Trigonal HfAlC2 from first principles

This crystal was built from HfTiC2 (R-3m; itself made from TiC by substitution) by replacing Ti by Al.

How was it computed?
The geometry is from r2SCAN (VASP, 520 eV cutoff) under symmetry constraints. Values from PBE (GPAW) and the machine-learned potential SevenNet-0 follow a separate relaxation.

Computing times, on virtual CPUs of a shared server
Method | k-points | One run
r2SCAN (VASP) | 14×14×14 | not given
r2SCAN (GPAW) | 14×14×14 | 4 min on 8 CPUs
PBE (GPAW) | 14×14×14 | 2.4 min on 4 CPUs
MS2 (GPAW) | 14×14×14 | 15 min on 2 CPUs
SevenNet-0 | n/a | under 1 s on 1 CPU
One run is the wall time to compute the 4-atom cell from scratch, at fixed geometry with those k-points, plus any analysis of its bands, orbitals and charges, which differs between methods.

The density of states is a broadened average over interpolated bands, and can be 20% or more from the value at the Fermi level itself. The formation energy's elemental references include diamond-cubic C. The Fermi velocity is from interpolated bands, which at times puts it 10 to 20% too low.

Where are the atoms?
Trigonal, R-3m (No. 166, hexagonal axes), with a = 3.215 Å, c = 15.004 Å
C 6c (0, 0, 0.2468)
Al 3b (0, 0, 1/2)
Hf 3a (0, 0, 0)

What is known of its stability?
At 0 K, local-orbital PW91 in the program SIESTA finds no imaginary vibration at the zone centre.

What does the calculation predict?
Formation energy (eV/atom): r2SCAN gives −0.269, PBE gives −0.129, SevenNet-0 gives −0.259
Volume per atom (Å³): r2SCAN gives 11.19, PBE gives 11.40, SevenNet-0 gives 11.11
Bulk modulus (GPa): SevenNet-0 gives 218
Density of states at E_F (states/eV per atom): r2SCAN gives 0.51, PBE gives 0.53
Highest phonon at Γ (cm⁻¹): SevenNet-0 gives 802
Mean Fermi velocity (10⁵ m/s): r2SCAN gives 4.7, PBE gives 4.5

It has no band gap in r2SCAN, and the states at the Fermi level are mainly C p. In GPAW, r2SCAN gives a formation energy of −0.225 eV/atom.